Cd3Sc2O6 (R3m)

This crystal was modelled from Cd3Ga2O6 (R3m; itself made from Zn3In2O6 by substitution) by replacing Ga by Sc.

Method
Structure relaxed by PBEsol in the program Quantum ESPRESSO. Also run on that structure: PBE (VASP). Relaxed separately: the machine-learned potential SevenNet-0.

Computing times, on virtual CPUs of a shared server
Method | k-points | One run
PBEsol (Quantum ESPRESSO) | 10×10×10 | 4.3 min on 16 CPUs
PBE (VASP) | 10×10×10 | not given
SevenNet-0 | n/a | under 1 s on 1 CPU
One run is the wall time to compute the 11-atom cell from scratch, at fixed geometry with those k-points, plus any analysis of its bands, orbitals and charges, which differs between methods.

Properties
Band gap (eV): PBEsol gives 0.92, PBE gives 1.03
Formation energy (eV/atom): PBEsol gives −2.122, SevenNet-0 gives −2.111
Volume per atom (Å³): PBEsol gives 14.18, SevenNet-0 gives 14.86
Bulk modulus (GPa): SevenNet-0 gives 120
Harmonic-mean electron mass (m_e): PBE gives 0.275
Harmonic-mean hole mass (m_e): PBE gives 0.80

In PBEsol the gap is direct; the valence edge is mainly O p; the conduction edge is mainly Cd s and O s.

Stability
At 0 K, SevenNet-0 finds no imaginary vibration in a supercell of 44 atoms.

Structure
data_Cd3Sc2O6
_symmetry_space_group_name_H-M 'R3m'
_symmetry_Int_Tables_number 160
_cell_length_a 3.444
_cell_length_b 3.444
_cell_length_c 45.553
_cell_angle_alpha 90
_cell_angle_beta 90
_cell_angle_gamma 120
loop_
_atom_site_label
_atom_site_fract_x
_atom_site_fract_y
_atom_site_fract_z
O1 0 0 0.0893
O2 0 0 0.9148
O3 0 0 0.8018
O4 0 0 0.1813
O5 0 0 0.6891
O6 0 0 0.3148
Sc1 0 0 0.0022
Sc2 0 0 0.1354
Cd1 0 0 0.7373
Cd2 0 0 0.267
Cd3 0 0 0.867

Cd has 4 O at 2.16 to 2.19 Å.